Crystal record: Ti7Cu3Al4 (P4mm)

The starting structure is that of TiAl (P4/mmm), with 3/7 of the Al replaced by Cu in one ordered arrangement.

We optimised the atoms and lattice with plane-wave PBE in VASP, keeping the symmetry. For comparison we relaxed it with the machine-learned potential MACE-MPA-0.

Computing times, on virtual CPUs of a shared server
Method | k-points | One run
PBE (VASP) | 11×11×1 | 6.4 min on 16 CPUs
MACE-MPA-0 | n/a | under 1 s on 1 CPU
One run is the wall time to compute the 14-atom cell from scratch, at fixed geometry with those k-points, plus any analysis of its bands, orbitals and charges, which differs between methods.

The density of states is a broadened average over interpolated bands, and can be 20% or more from the value at the Fermi level itself. The spins were started parallel, and another order may lie lower.

Formation energy (eV/atom): PBE gives −0.266, MACE-MPA-0 gives −0.270
Spin moment per atom (μB): PBE gives 0.02
Volume per atom (Å³): PBE gives 15.43, MACE-MPA-0 gives 15.43
Bulk modulus (GPa): MACE-MPA-0 gives 124
Density of states within 0.4 eV of E_F (states/eV per atom): PBE gives 0.98

It has no band gap in PBE, and the states at the Fermi level are mainly Ti d. The force field EAM disagrees on the bulk modulus, giving 83 GPa.

At 0 K, MACE-MPA-0 finds no imaginary vibration in a supercell of 56 atoms.

data_Ti7Cu3Al4
_symmetry_space_group_name_H-M 'P4mm'
_symmetry_Int_Tables_number 99
_cell_length_a 2.816
_cell_length_b 2.816
_cell_length_c 27.229
_cell_angle_alpha 90
_cell_angle_beta 90
_cell_angle_gamma 90
loop_
_atom_site_label
_atom_site_fract_x
_atom_site_fract_y
_atom_site_fract_z
Al1 0 0 0.1458
Al2 0 0 0.5631
Al3 0 0 0.7135
Al4 0 0 0.864
Ti1 0.5 0.5 0.0723
Ti2 0.5 0.5 0.2192
Ti3 0.5 0.5 0.3544
Ti4 0.5 0.5 0.49
Ti5 0.5 0.5 0.6373
Ti6 0.5 0.5 0.7896
Ti7 0.5 0.5 0.9373
Cu1 0 0 0.0047
Cu2 0 0 0.2871
Cu3 0 0 0.422